Relaxed structures: LaS

In LaS, every La atom was replaced by Sc, Mn, Y or Ce. Each began in the structure of LaS, and the atoms and the lattice relaxed within its symmetry.

CeS (Fm-3m), relaxed in PBE:
{"group": "Fm-3m", "cell": {"a": 5.687}, "sites": [["Ce", "4a", 0, 0, 0], ["S", "4b", 0, 0, 0.5]]}

CeS (Fm-3m), held on the lattice of LaS, spin-polarized, relaxed in PBE:
{"group": "Fm-3m", "cell": {"a": 5.882}, "sites": [["Ce", "4a", 0, 0, 0], ["S", "4b", 0, 0, 0.5]]}
